Crystal record: Al4S3Se3 (P2/m)

Al4S3Se3 was modelled from In4S3Se3 (P-1; itself made from In2Se3 by substitution) by replacing In by Al.

How was it computed?
The geometry is from PBE+D3(BJ) (GPAW, 550 eV cutoff) under symmetry constraints. Single-point runs followed with the hybrid PBE0@PBE (GPAW) and r2SCAN+rVV10 (VASP).

Computing times, on virtual CPUs of a shared server
Method | k-points | One run
PBE+D3(BJ) (GPAW) | 10×6×4 | 2.8 min on 8 CPUs
r2SCAN+rVV10 (VASP) | 10×6×4 | not given
PBE0@PBE (GPAW) | 6×3×2 | 5 min on 2 CPUs
One run is the wall time to compute the 10-atom cell from scratch, at fixed geometry with those k-points, plus any analysis of its bands, orbitals and charges, which differs between methods.

A machine-learned potential finds that this structure, once disturbed, distorts and gains at least 12 meV per atom. The PBE0@PBE k-mesh misses a band edge, which was reached by a step of 0.49 eV along the PBE+D3(BJ) bands. The formation energy's elemental references include the S8 molecule.

Where are the atoms?
data_Al4S3Se3
_symmetry_space_group_name_H-M 'P2/m'
_symmetry_Int_Tables_number 10
_cell_length_a 6.163
_cell_length_b 3.56
_cell_length_c 9.016
_cell_angle_alpha 90
_cell_angle_beta 90.58
_cell_angle_gamma 90
loop_
_atom_site_label
_atom_site_fract_x
_atom_site_fract_y
_atom_site_fract_z
S1 0.6687 0 0.3125
S2 0.5 0.5 0
Se1 0 0 0
Se2 0.1745 0.5 0.3301
Al1 0.3422 0 0.187
Al2 0.1697 0.5 0.807

What does the calculation predict?
Band gap (eV): PBE+D3(BJ) gives 0.57, PBE0@PBE gives 1.96, r2SCAN+rVV10 gives 0.91
Formation energy (eV/atom): PBE+D3(BJ) gives −0.951
Volume per atom (Å³): PBE+D3(BJ) gives 19.78

In PBE+D3(BJ) the gap is nearly direct; the valence edge is mainly Se p. Local-orbital vdW-DF in the program SIESTA disagrees on the volume per atom, giving 22.12 Å³.